Relaxed structures: CoRu3Si4

Hydrostatic pressure was applied to CoRu3Si4. The atoms and the lattice relaxed at each pressure.

CoRu3Si4 (Pm), at 2 GPa, spin-polarized, relaxed in PBE (VASP):
{"group": "Pm", "cell": {"a": 5.673, "b": 2.945, "c": 6.273, "beta": 90.04}, "sites": [["Co", "1a", 0.0088, 0, 0.7992], ["Ru", "1a", 0.5098, 0, 0.6949], ["Ru", "1b", 0.4912, 0.5, 0.3049], ["Ru", "1b", 0.9914, 0.5, 0.1964], ["Si", "1a", 0.1805, 0, 0.4511], ["Si", "1a", 0.6882, 0, 0.0477], ["Si", "1b", 0.3076, 0.5, 0.9438], ["Si", "1b", 0.8226, 0.5, 0.562]]}

CoRu3Si4 (Pm), at 4 GPa, spin-polarized, relaxed in PBE (VASP):
{"group": "Pm", "cell": {"a": 5.661, "b": 2.932, "c": 6.258, "beta": 90.05}, "sites": [["Co", "1a", 0.009, 0, 0.7996], ["Ru", "1a", 0.51, 0, 0.6946], ["Ru", "1b", 0.491, 0.5, 0.305], ["Ru", "1b", 0.9912, 0.5, 0.1963], ["Si", "1a", 0.1802, 0, 0.4516], ["Si", "1a", 0.688, 0, 0.0472], ["Si", "1b", 0.3076, 0.5, 0.9439], ["Si", "1b", 0.8229, 0.5, 0.5619]]}

CoRu3Si4 (Pm), at 6 GPa, spin-polarized, relaxed in PBE (VASP):
{"group": "Pm", "cell": {"a": 5.65, "b": 2.919, "c": 6.244, "beta": 90.05}, "sites": [["Co", "1a", 0.0092, 0, 0.7999], ["Ru", "1a", 0.5101, 0, 0.6944], ["Ru", "1b", 0.4909, 0.5, 0.305], ["Ru", "1b", 0.9911, 0.5, 0.1962], ["Si", "1a", 0.18, 0, 0.452], ["Si", "1a", 0.6879, 0, 0.0468], ["Si", "1b", 0.3076, 0.5, 0.944], ["Si", "1b", 0.8232, 0.5, 0.5617]]}
